Crystal record: Na2MnSnSe4 (I-4)

The starting structure is a calculated one from the Open Quantum Materials Database.

How was it computed?
The geometry is from PBEsol (VASP, 500 eV cutoff) under symmetry constraints. Single-point runs followed with the hybrid HSE06 (VASP).

Computing times, on virtual CPUs of a shared Intel Xeon server
Method | k-points | One run
PBEsol (VASP) | 4×4×3 | not given
r2SCAN (VASP) | 4×4×3 | not given
TASK (VASP) | 4×4×3 | not given
HSE06 (VASP) | 2×2×2 | not given
DD-PBE0 (VASP) | 2×2×2 | not given
PBEsol+DMFT (w2dynamics) | 6×6×6 | 8.8 min on 8 CPUs
One run is the wall time to compute the 16-atom cell from scratch, at fixed geometry with those k-points, plus any analysis of its bands, orbitals and charges, which differs between methods. One run of DD-PBE0 (VASP) leaves out the run for its permittivity. DMFT's k-points and times are for primitive cells, which can have fewer atoms, and one run covers its bands and all the iterations of its loop.

The formation energy's elemental references include antiferromagnetic fcc Mn. Optical values are for the mean permittivity over polarisations, from direct transitions, broadened by 0.1 eV or more, and lack excitons, local fields and phonons. They have a k-mesh of their own, which can leave them a few per cent off. For HSE06 they come from the transitions of PBEsol, all moved by the difference between the direct gaps, which can jump by a few tenths of an eV where that gap changes its k-point or its bands. The onset of absorption is not the band gap. In tests on known crystals, it was typically 23% too low in PBEsol and 8% too low in r2SCAN, but 9% too high with the hybrid HSE06. Where d or f shells are partly filled, semilocal DFT can put their empty levels several eV too low, or make an insulator a metal, and the spectrum is then far off. Bulk Na2MnSnSe4 was computed with one antiparallel order, which can lower its symmetry. At its relaxed geometry under PBEsol, the parallel order ends about 25 meV per magnetic atom higher, and no other order was tried. A review of the runs doubts the onset of strong absorption (10 per μm) from HSE06 (VASP) and DD-PBE0 (VASP), as the result may have an error that comes from the set-up or the analysis.

Where are the atoms?
The crystal is tetragonal (I-4). Its 16-atom cell in extended XYZ format, in Å:
16
Lattice="0 6.8312 0 -6.8312 0 0 0 0 9.6431" pbc="T T T"
Na 0 0 0
Na -3.416 0 2.411
Na -3.416 3.416 4.822
Na 0 3.416 7.232
Mn 0 0 4.822
Mn -3.416 3.416 0
Se -5.098 5.452 5.902
Se -4.795 1.682 8.562
Se -5.149 4.795 1.081
Se -5.452 1.733 3.741
Se -1.682 2.036 1.081
Se -1.379 5.098 3.741
Se -1.733 1.379 5.902
Se -2.036 5.149 8.562
Sn 0 3.416 2.411
Sn -3.416 0 7.232

What does the calculation predict?
Band gap (eV): PBEsol gives 0.78, HSE06 gives 2.18
Formation energy (eV/atom): PBEsol gives −0.633
Volume per atom (Å³): PBEsol gives 28.12
Onset of strong absorption (10 per μm), in eV: HSE06 gives 2.31

In PBEsol the gap is indirect; the valence edge is mainly Mn d and Se p; the conduction edge is mainly Mn d, Se p and Sn s. r2SCAN in the program VASP disagrees on the formation energy, giving −0.940 eV/atom. TASK in the program VASP disagrees on the onset of strong absorption (10 per μm), giving 3.39 eV. Dynamical mean-field theory (PBEsol+DMFT in w2dynamics; U = 6 eV and J = 0.76 eV on Mn d; a static U of 3 eV on Se p) describes the paramagnet at 600 K. Such results depend on U and J, and a gap is typically 0.6 eV off. The paramagnet is an insulator, whose states are 26% Mn d just below the gap and 3% just above. It has a gap of about 1.6 eV and unscreened d moments of up to 4.7 μB.

What is known of its stability?
At 0 K, the machine-learned potential PET-OMat-S+D3(BJ) finds a vibration that is very soft or unstable.